Relaxed structures: HoB2

Biaxial strain was applied to HoB2 in the (0001) plane. Positive strain is tensile. The atoms and the rest of the lattice relaxed, so that the only stress is the imposed one.

HoB2 (P6/mmm), spin-polarized, relaxed in PBE (our DFT code):
{"group": "P6/mmm", "cell": {"a": 3.263, "c": 3.856}, "sites": [["B", "2d", "1/3", "2/3", 0.5], ["Ho", "1a", 0, 0, 0]]}

HoB2 (P6/mmm), spin-polarized, relaxed in PBE+U (VASP):
{"group": "P6/mmm", "cell": {"a": 3.284, "c": 3.833}, "sites": [["B", "2d", "1/3", "2/3", 0.5], ["Ho", "1a", 0, 0, 0]]}

HoB2 (P6/mmm), spin-polarized, relaxed in r2SCAN (our DFT code):
{"group": "P6/mmm", "cell": {"a": 3.274, "c": 3.828}, "sites": [["B", "2d", "1/3", "2/3", 0.5], ["Ho", "1a", 0, 0, 0]]}

HoB2 (P6/mmm), -2% biaxial strain in the (0001) plane, spin-polarized, relaxed in PBE (our DFT code):
{"group": "P6/mmm", "cell": {"a": 3.198, "c": 3.889}, "sites": [["B", "2d", "1/3", "2/3", 0.5], ["Ho", "1a", 0, 0, 0]]}

HoB2 (P6/mmm), -2% biaxial strain in the (0001) plane, spin-polarized, relaxed in PBE+U (VASP):
{"group": "P6/mmm", "cell": {"a": 3.219, "c": 3.872}, "sites": [["B", "2d", "1/3", "2/3", 0.5], ["Ho", "1a", 0, 0, 0]]}

HoB2 (P6/mmm), -2% biaxial strain in the (0001) plane, spin-polarized, relaxed in r2SCAN (our DFT code):
{"group": "P6/mmm", "cell": {"a": 3.208, "c": 3.861}, "sites": [["B", "2d", "1/3", "2/3", 0.5], ["Ho", "1a", 0, 0, 0]]}

HoB2 (P6/mmm), -1% biaxial strain in the (0001) plane, spin-polarized, relaxed in PBE (our DFT code):
{"group": "P6/mmm", "cell": {"a": 3.23, "c": 3.872}, "sites": [["B", "2d", "1/3", "2/3", 0.5], ["Ho", "1a", 0, 0, 0]]}

HoB2 (P6/mmm), -1% biaxial strain in the (0001) plane, spin-polarized, relaxed in PBE+U (VASP):
{"group": "P6/mmm", "cell": {"a": 3.251, "c": 3.852}, "sites": [["B", "2d", "1/3", "2/3", 0.5], ["Ho", "1a", 0, 0, 0]]}

HoB2 (P6/mmm), -1% biaxial strain in the (0001) plane, spin-polarized, relaxed in r2SCAN (our DFT code):
{"group": "P6/mmm", "cell": {"a": 3.241, "c": 3.844}, "sites": [["B", "2d", "1/3", "2/3", 0.5], ["Ho", "1a", 0, 0, 0]]}

HoB2 (P6/mmm), +1% biaxial strain in the (0001) plane, spin-polarized, relaxed in PBE (our DFT code):
{"group": "P6/mmm", "cell": {"a": 3.296, "c": 3.841}, "sites": [["B", "2d", "1/3", "2/3", 0.5], ["Ho", "1a", 0, 0, 0]]}

HoB2 (P6/mmm), +1% biaxial strain in the (0001) plane, spin-polarized, relaxed in PBE+U (VASP):
{"group": "P6/mmm", "cell": {"a": 3.317, "c": 3.817}, "sites": [["B", "2d", "1/3", "2/3", 0.5], ["Ho", "1a", 0, 0, 0]]}

HoB2 (P6/mmm), +1% biaxial strain in the (0001) plane, spin-polarized, relaxed in r2SCAN (our DFT code):
{"group": "P6/mmm", "cell": {"a": 3.306, "c": 3.813}, "sites": [["B", "2d", "1/3", "2/3", 0.5], ["Ho", "1a", 0, 0, 0]]}

HoB2 (P6/mmm), +2% biaxial strain in the (0001) plane, spin-polarized, relaxed in PBE (our DFT code):
{"group": "P6/mmm", "cell": {"a": 3.328, "c": 3.826}, "sites": [["B", "2d", "1/3", "2/3", 0.5], ["Ho", "1a", 0, 0, 0]]}

HoB2 (P6/mmm), +2% biaxial strain in the (0001) plane, spin-polarized, relaxed in r2SCAN (our DFT code):
{"group": "P6/mmm", "cell": {"a": 3.339, "c": 3.798}, "sites": [["B", "2d", "1/3", "2/3", 0.5], ["Ho", "1a", 0, 0, 0]]}

HoB2 (P6/mmm), +2% biaxial strain in the (0001) plane, other dimensions held, spin-polarized, relaxed in PBE (our DFT code):
{"group": "P6/mmm", "cell": {"a": 3.328, "c": 3.856}, "sites": [["B", "2d", "1/3", "2/3", 0.5], ["Ho", "1a", 0, 0, 0]]}

HoB2 (P6/mmm), +2% biaxial strain in the (0001) plane, other dimensions held, spin-polarized, relaxed in PBE+U (VASP):
{"group": "P6/mmm", "cell": {"a": 3.35, "c": 3.833}, "sites": [["B", "2d", "1/3", "2/3", 0.5], ["Ho", "1a", 0, 0, 0]]}

HoB2 (P6/mmm), +2% biaxial strain in the (0001) plane, other dimensions held, spin-polarized, relaxed in r2SCAN (our DFT code):
{"group": "P6/mmm", "cell": {"a": 3.339, "c": 3.828}, "sites": [["B", "2d", "1/3", "2/3", 0.5], ["Ho", "1a", 0, 0, 0]]}
